Relaxed structures: Ti2CSn

The amount of Ta in Ti2CSn was varied, by putting it in place of one Ti atom in cells of 32 and 8 atoms. In each cell the atoms and the lattice relaxed.

Ta substituting for Ti in Ti2CSn (P63/mmc), 6.25% Ta, relaxed in r2SCAN (VASP):
{"group": "P3m1", "cell": {"a": 6.344, "c": 13.733}, "sites": [["C", "1b", "1/3", "2/3", 0.4999], ["C", "1b", "1/3", "2/3", 0.9993], ["C", "3d", 0.3332, 0.1666, 0.5002], ["C", "3d", 0.3342, 0.1671, 0.9994], ["Sn", "1a", 0, 0, 0.7498], ["Sn", "1c", "2/3", "1/3", 0.2505], ["Sn", "3d", 0.1677, 0.3353, 0.2509], ["Sn", "3d", 0.5002, 0.0003, 0.7497], ["Ta", "1a", 0, 0, 0.082], ["Ti", "1a", 0, 0, 0.4194], ["Ti", "1c", "2/3", "1/3", 0.581], ["Ti", "1c", "2/3", "1/3", 0.9193], ["Ti", "3d", 0.0013, 0.5007, 0.0816], ["Ti", "3d", 0.1667, 0.3334, 0.5811], ["Ti", "3d", 0.1676, 0.3351, 0.9178], ["Ti", "3d", 0.5002, 0.0005, 0.419]]}

Ta substituting for Ti in Ti2CSn (P63/mmc), 6.25% Ta, relaxed in PBE (VASP):
{"group": "P3m1", "cell": {"a": 6.361, "c": 13.802}, "sites": [["C", "1b", "1/3", "2/3", 0.4999], ["C", "1b", "1/3", "2/3", 0.9993], ["C", "3d", 0.3332, 0.1666, 0.5002], ["C", "3d", 0.3344, 0.1672, 0.9993], ["Sn", "1a", 0, 0, 0.7498], ["Sn", "1c", "2/3", "1/3", 0.2505], ["Sn", "3d", 0.1676, 0.3353, 0.251], ["Sn", "3d", 0.5001, 0.0003, 0.7496], ["Ta", "1a", 0, 0, 0.0816], ["Ti", "1a", 0, 0, 0.42], ["Ti", "1c", "2/3", "1/3", 0.5805], ["Ti", "1c", "2/3", "1/3", 0.9199], ["Ti", "3d", 0.0013, 0.5006, 0.0809], ["Ti", "3d", 0.1667, 0.3334, 0.5805], ["Ti", "3d", 0.1676, 0.3352, 0.9184], ["Ti", "3d", 0.5002, 0.0004, 0.4196]]}

Ta substituting for Ti in Ti2CSn (P63/mmc), 25% Ta, relaxed in r2SCAN (VASP):
8
Lattice="3.1678 0 0 -1.5839 2.7434 0 0 0 13.8324" pbc="T T T"
Ta 0 1.829 1.171
Sn 1.584 0.914 3.511
Ti 0 1.829 5.812
C 0 0 6.927
Ti 1.584 0.914 8.039
Sn 0 1.829 10.354
Ti 1.584 0.914 12.658
C 0 0 13.775

Ta substituting for Ti in Ti2CSn (P63/mmc), 25% Ta, relaxed in PBE (VASP):
8
Lattice="3.1778 0 0 -1.5889 2.7521 0 0 0 13.8974" pbc="T T T"
Ta 0 1.835 1.169
Sn 1.589 0.917 3.529
Ti 0 1.835 5.848
C 0 0 6.959
Ti 1.589 0.917 8.068
Sn 0 1.835 10.402
Ti 1.589 0.917 12.724
C 0 0 13.839
